Relaxed structures: YNi2B2

In YNi2B2, every Y atom was replaced by Ca, Sc or La. Each began in the structure of YNi2B2, and the atoms and the lattice relaxed within its symmetry.

YNi2B2 (C2/c), relaxed in r2SCAN:
{"group": "C2/c", "cell": {"a": 8.377, "b": 5.28, "c": 6.802, "beta": 126.98}, "sites": [["B", "8f", 0.1708, 0.3261, 0.5262], ["Ni", "8f", 0.1251, 0.4056, 0.2003], ["Y", "4e", 0, 0.1182, 0.75]]}

YNi2B2 (C2/c), relaxed in PBEsol:
{"group": "C2/c", "cell": {"a": 8.337, "b": 5.234, "c": 6.785, "beta": 127.07}, "sites": [["B", "8f", 0.1697, 0.3257, 0.5247], ["Ni", "8f", 0.1264, 0.4059, 0.2008], ["Y", "4e", 0, 0.1178, 0.75]]}

YNi2B2 (C2/c), relaxed in r2SCAN+rVV10:
{"group": "C2/c", "cell": {"a": 8.362, "b": 5.258, "c": 6.794, "beta": 127.0}, "sites": [["B", "8f", 0.1705, 0.3262, 0.526], ["Ni", "8f", 0.1254, 0.4055, 0.2004], ["Y", "4e", 0, 0.1187, 0.75]]}

CaNi2B2 (C2/c), relaxed in PBEsol:
{"group": "C2/c", "cell": {"a": 8.383, "b": 5.26, "c": 6.795, "beta": 127.27}, "sites": [["B", "8f", 0.172, 0.3301, 0.5255], ["Ca", "4e", 0, 0.1229, 0.75], ["Ni", "8f", 0.1252, 0.4075, 0.2028]]}

CaNi2B2 (C2/c), relaxed in r2SCAN+rVV10:
{"group": "C2/c", "cell": {"a": 8.404, "b": 5.287, "c": 6.786, "beta": 127.13}, "sites": [["B", "8f", 0.1729, 0.3304, 0.5268], ["Ca", "4e", 0, 0.1234, 0.75], ["Ni", "8f", 0.1241, 0.4073, 0.2024]]}

ScNi2B2 (C2/c), relaxed in PBEsol:
{"group": "C2/c", "cell": {"a": 8.229, "b": 4.772, "c": 6.807, "beta": 125.95}, "sites": [["B", "8f", 0.0975, 0.4166, 0.0138], ["Ni", "8f", 0.1815, 0.3485, 0.7975], ["Sc", "4e", 0, 0.1294, 0.25]]}

ScNi2B2 (C2/c), relaxed in r2SCAN+rVV10:
{"group": "C2/c", "cell": {"a": 8.213, "b": 4.822, "c": 6.828, "beta": 126.2}, "sites": [["B", "8f", 0.0994, 0.4182, 0.0168], ["Ni", "8f", 0.1796, 0.347, 0.7979], ["Sc", "4e", 0, 0.1308, 0.25]]}

LaNi2B2 (C2/c), relaxed in PBEsol:
{"group": "C2/c", "cell": {"a": 8.582, "b": 5.562, "c": 6.734, "beta": 127.14}, "sites": [["B", "8f", 0.1747, 0.3252, 0.5284], ["La", "4e", 0, 0.1253, 0.75], ["Ni", "8f", 0.121, 0.4059, 0.1973]]}

LaNi2B2 (C2/c), relaxed in r2SCAN+rVV10:
{"group": "C2/c", "cell": {"a": 8.626, "b": 5.615, "c": 6.731, "beta": 127.06}, "sites": [["B", "8f", 0.1758, 0.3259, 0.5298], ["La", "4e", 0, 0.126, 0.75], ["Ni", "8f", 0.1197, 0.4051, 0.1968]]}

ScNi2B2 (C2/c), held on the lattice of YNi2B2, relaxed in r2SCAN:
{"group": "C2/c", "cell": {"a": 8.376, "b": 5.279, "c": 6.802, "beta": 126.98}, "sites": [["B", "8f", 0.1704, 0.3238, 0.5271], ["Ni", "8f", 0.126, 0.4096, 0.2016], ["Sc", "4e", 0, 0.1047, 0.75]]}

ScNi2B2 (C2/c), held on the lattice of YNi2B2, relaxed in PBEsol:
{"group": "C2/c", "cell": {"a": 8.337, "b": 5.234, "c": 6.785, "beta": 127.07}, "sites": [["B", "8f", 0.1692, 0.3235, 0.5253], ["Ni", "8f", 0.1273, 0.4098, 0.2021], ["Sc", "4e", 0, 0.1051, 0.75]]}

ScNi2B2 (C2/c), held on the lattice of YNi2B2, relaxed in r2SCAN+rVV10:
{"group": "C2/c", "cell": {"a": 8.362, "b": 5.258, "c": 6.794, "beta": 127.0}, "sites": [["B", "8f", 0.1702, 0.3239, 0.5268], ["Ni", "8f", 0.1262, 0.4095, 0.2017], ["Sc", "4e", 0, 0.1058, 0.75]]}
